Triclinic Cd2Zn3HgS5Te from first principles

Cd2Zn3HgS5Te was built from Mg2Zn4S5Te (P3; itself made from ZnS by substitution) by replacing Mg by Cd, then replacing 25% of the Zn by Hg in an ordered pattern.

Method
Structure relaxed by HSE06 in the program VASP. Relaxed separately: r2SCAN (VASP) and the machine-learned potential PET-OMat-S.

Computing times, on virtual CPUs of a shared Intel Xeon server
Method | k-points | One run
HSE06 (VASP) | 2×2×2 | 5.7 min on 8 CPUs
r2SCAN (VASP) | 5×5×4 | 4.4 min on 16 CPUs
LMBJ (VASP) | 5×5×4 | 6.1 min on 4 CPUs
PET-OMat-S | n/a | under 1 s on 1 CPU
One run is the wall time to compute the 12-atom cell from scratch, at fixed geometry with those k-points, plus any analysis of its bands, orbitals and charges, which differs between methods. Semilocal runs correct the energies, forces and stresses of HSE06 (VASP) for a coarse k-mesh, and a single run's time leaves them out.

Spin-orbit coupling is left out of the properties listed below, though the crystal holds Hg and Te. The formation energy's elemental references include the S8 molecule. The HSE06 k-mesh is coarse, which can put its gap about 0.1 eV off.

Structure
The crystal is triclinic (P1). Its primitive cell in extended XYZ format, in Å:
12
Lattice="-3.5232 -6.1632 0.0081 7.0415 0.0028 -0.023 -0.0216 0.0037 6.6378" pbc="T T T"
Cd -3.492 -6.13 0.048
Cd 3.484 -2.051 6.374
S 3.568 -6.026 2.587
S -1.049 -2.162 5.92
S 0.053 -4.241 2.405
S -1.144 -5.986 5.733
S 2.178 -4.165 5.725
Hg -1.022 -2.095 3.329
Zn 0.026 -4.143 0.013
Zn -1.258 -5.932 3.383
Zn 2.196 -4.291 3.374
Te 3.345 -2.047 2.546

Properties
Band gap (eV): HSE06 gives 2.02, r2SCAN gives 1.47
Formation energy (eV/atom): HSE06 gives −0.705, r2SCAN gives −0.726, PET-OMat-S gives −0.592
Volume per atom (Å³): HSE06 gives 24.00, r2SCAN gives 23.74, PET-OMat-S gives 24.51
Bulk modulus (GPa): PET-OMat-S gives 55

In HSE06 the gap is direct; the valence edge is mainly S p and Te p.

Stability
At 0 K, PET-OMat-S finds no imaginary vibration in a supercell of 24 atoms. Its HSE06 energy of mixing from Cd2Zn4S5Te and Cd2Hg4S5Te in the P3 structure is −4 meV/atom.